Relaxed structures: ZrGa2

Films of ZrGa2 with (010) faces were cut to different thicknesses. Each has the bulk's composition, and bare surfaces. The in-plane lattice was held at the bulk's, and all atoms relaxed.

The (010) surface of ZrGa2 (Cmmm), 6.4 Å film, relaxed in r2SCAN (VASP):
6
Lattice="4.1293 0 0 0 3.9837 0 0 0 17.5564" pbc="T T F"
Ga 0 1.992 6.577
Zr 2.065 0 6.868
Ga 0 0 8.778
Ga 2.065 1.992 8.778
Zr 2.065 0 10.688
Ga 0 1.992 10.979

The (010) surface of ZrGa2 (Cmmm), 6.4 Å film, relaxed in PBEsol (GPAW):
6
Lattice="4.0926 0 0 0 3.9663 0 0 0 17.5564" pbc="T T F"
Ga 0 1.983 6.574
Zr 2.046 0 6.88
Ga 0 0 8.778
Ga 2.046 1.983 8.778
Zr 2.046 0 10.676
Ga 0 1.983 10.983

The (010) surface of ZrGa2 (Cmmm), 12.8 Å film, relaxed in r2SCAN (VASP):
12
Lattice="4.1293 0 0 0 3.9837 0 0 0 23.9616" pbc="T T F"
Ga 0 1.992 6.558
Zr 2.065 0 6.864
Ga 0 0 8.754
Ga 2.065 1.992 8.756
Zr 2.065 0 10.709
Ga 0 1.992 11.032
Ga 0 0 12.93
Zr 2.065 1.992 13.252
Ga 2.065 0 15.206
Ga 0 1.992 15.208
Zr 2.065 1.992 17.097
Ga 0 0 17.404

The (010) surface of ZrGa2 (Cmmm), 12.8 Å film, relaxed in PBEsol (GPAW):
12
Lattice="4.0926 0 0 0 3.9663 0 0 0 23.9616" pbc="T T F"
Ga 0 1.983 6.58
Zr 2.046 0 6.9
Ga 0 0 8.78
Ga 2.046 1.983 8.779
Zr 2.046 0 10.726
Ga 0 1.983 11.023
Ga 0 0 12.938
Zr 2.046 1.983 13.236
Ga 2.046 0 15.182
Ga 0 1.983 15.182
Zr 2.046 1.983 17.061
Ga 0 0 17.382

The (010) surface of ZrGa2 (Cmmm), 19.2 Å film, relaxed in r2SCAN (VASP):
18
Lattice="4.1293 0 0 0 3.9837 0 0 0 30.3668" pbc="T T F"
Ga 0 1.992 6.506
Zr 2.065 0 6.806
Ga 0 0 8.705
Ga 2.065 1.992 8.705
Zr 2.065 0 10.653
Ga 0 1.992 11.024
Ga 0 0 12.87
Zr 2.065 1.992 13.251
Ga 2.065 0 15.183
Ga 0 1.992 15.183
Zr 2.065 1.992 17.116
Ga 0 0 17.497
Ga 0 1.992 19.342
Zr 2.065 0 19.714
Ga 0 0 21.662
Ga 2.065 1.992 21.661
Zr 2.065 0 23.561
Ga 0 1.992 23.86

The (010) surface of ZrGa2 (Cmmm), 19.2 Å film, relaxed in PBEsol (GPAW):
18
Lattice="4.0926 0 0 0 3.9663 0 0 0 30.3668" pbc="T T F"
Ga 0 1.983 6.574
Zr 2.046 0 6.889
Ga 0 0 8.776
Ga 2.046 1.983 8.776
Zr 2.046 0 10.712
Ga 0 1.983 11.041
Ga 0 0 12.917
Zr 2.046 1.983 13.262
Ga 2.046 0 15.183
Ga 0 1.983 15.183
Zr 2.046 1.983 17.105
Ga 0 0 17.45
Ga 0 1.983 19.325
Zr 2.046 0 19.655
Ga 0 0 21.59
Ga 2.046 1.983 21.591
Zr 2.046 0 23.478
Ga 0 1.983 23.793
